Crystal record: YLuSn2O7 (C2)

YLuSn2O7 was derived from Lu2Si2O7 (C2/m) by replacing Si by Sn, then replacing 50% of the Lu by Y in an ordered pattern.

The geometry is from PBEsol (our DFT code, 420 eV cutoff) under symmetry constraints. Single-point runs followed with the hybrid PBEsol0 (our DFT code) and r2SCAN (VASP). Values from the machine-learned potential MACE-MPA-0+D3(BJ) follow a separate relaxation.

Computing times, on virtual CPUs of a shared Intel Xeon (Granite Rapids) server
Method | k-points | One run
PBEsol (our DFT code) | 5×5×5 | 2.4 min on 1 CPU
r2SCAN (VASP) | 5×5×5 | not given
PBEsol0 (our DFT code) | 3×3×3 | 6.3 min on 1 CPU
MACE-MPA-0+D3(BJ) | n/a | under 1 s on 1 CPU
One run is the wall time to compute the 11-atom cell from scratch, at fixed geometry with those k-points, plus any analysis of its bands, orbitals and charges, which differs between methods.

Property | Method and value
Band gap (eV) | PBEsol gives 2.58, PBEsol0 gives 5.01, r2SCAN gives 3.30
Formation energy (eV/atom) | PBEsol gives −2.492, MACE-MPA-0+D3(BJ) gives −2.676
Volume per atom (Å³) | PBEsol gives 15.64, MACE-MPA-0+D3(BJ) gives 15.64
Bulk modulus (GPa) | PBEsol gives 109, MACE-MPA-0+D3(BJ) gives 98
Harmonic-mean electron mass (m_e) | PBEsol gives 0.405
Shear modulus (GPa) | PBEsol gives 34, MACE-MPA-0+D3(BJ) gives 27

In PBEsol the gap is indirect; the valence edge is mainly O p.

At 0 K, PBEsol finds no imaginary vibration at the zone centre.

The crystal is monoclinic (C2). Its primitive cell in fractional coordinates:
a, b, c = 5.853, 5.853, 5.419 Å; α, β, γ = 96.4°, 96.4°, 109.19°
O 0.4132 0.0697 0.1951
O 0.9303 0.5868 0.8049
O 0.5982 0.9502 0.8021
O 0.0498 0.4018 0.1979
O 0.0298 0.9702 0.5
O 0.4376 0.446 0.7309
O 0.554 0.5624 0.2691
Sn 0.7443 0.7478 0.6057
Sn 0.2522 0.2557 0.3943
Y 0.3031 0.6969 0
Lu 0.6875 0.3125 0

Y has 6 O at 2.17 to 2.33 Å; Lu has 6 O at 2.14 to 2.33 Å; Sn has 5 O at 1.94 to 2.29 Å.